Magnetic moments of Li8Fe3Pt3Si2 (R32)

The starting structure is that of Li4Pt3Si (R32), with the Pt on one of its sites replaced by Fe.

VASP relaxed the atoms and the lattice in PBE, with PBE PAW potentials (Li_sv, Si, Fe_pv, Pt), a 520 eV cutoff, Gaussian smearing of 0.1 eV and 5×5×5 k-points along the computed cell's own vectors. The spins are collinear and spin–orbit coupling is left out, so no moment has an orbital part. An atom's moment is the part within a sphere round it, so the atoms' moments needn't add up to the cell's. In a test, such moments on V to Ni lay typically 0.2 to 0.4 μB from measured ordered moments. In a test, a search of spin orders like the one below ended with antiparallel spins for three in four known antiferromagnets, and with parallel ones for seven in eight ferromagnets.

Computing times, on virtual CPUs of a shared server
Method | k-points | Work | Runs | Total CPU time
PBE (VASP) | 5×5×5 | 1 cell of 16 atoms, relaxed | 3 | 55 min
A total includes any relaxation, mostly from another method's geometry, and further runs for band edges, spin states, other properties or references, whose cells and meshes can differ.

The PBE formation energy is against the pure elements, each relaxed by the same method, and has no fitted corrections. In a test on known compounds, such values lay typically 0.05 eV per atom from measured enthalpies, and over 0.18 in one case of ten. It doesn't show whether the crystal is stable against other compounds.

Property | Method and value
Net spin moment of the 16-atom cell | PBE gives 6.62 μB
Formation energy | PBE gives −0.294 eV/atom
Volume | PBE gives 13.91 Å³ per atom

In PBE the state given has parallel spins, and no gap or one of under 0.1 eV. Its spins started with sizes of 3 μB on Fe. The crystal was first relaxed from a start with parallel spins, and one other pattern of signs was then tried at that geometry. The first state is the one given. The other had antiparallel spins that don't cancel, with a net moment of 2.38 μB for this cell, and lay 56 meV per atom of Fe above it. An order that wasn't tried may lie lower. The relaxation kept the symmetry of the atoms and their starting spins. Any distortions of under 0.02 Å were then averaged out.

The crystal is trigonal (R32). Its 16-atom cell in POSCAR format:
Li8Fe3Pt3Si2
1.0
3.496 2.0184 5.2577
-3.496 2.0184 5.2577
0 -4.0369 5.2577
Li Si Fe Pt
8 2 3 3
Direct
0.2804 0.2804 0.2804
0.7196 0.7196 0.7196
0.5605 0.8477 0.3448
0.3448 0.5605 0.8477
0.8477 0.3448 0.5605
0.6552 0.1523 0.4395
0.1523 0.4395 0.6552
0.4395 0.6552 0.1523
0.8935 0.8935 0.8935
0.1065 0.1065 0.1065
0.8996 0.5 0.1004
0.1004 0.8996 0.5
0.5 0.1004 0.8996
0.2641 0 0.7359
0.7359 0.2641 0
0 0.7359 0.2641

Spin moments in μB, in the same order of atoms:
PBE: −0.01 −0.01 −0.01 −0.01 −0.01 −0.01 −0.01 −0.01 −0.06 −0.06 2.34 2.34 2.34 0.03 0.03 0.03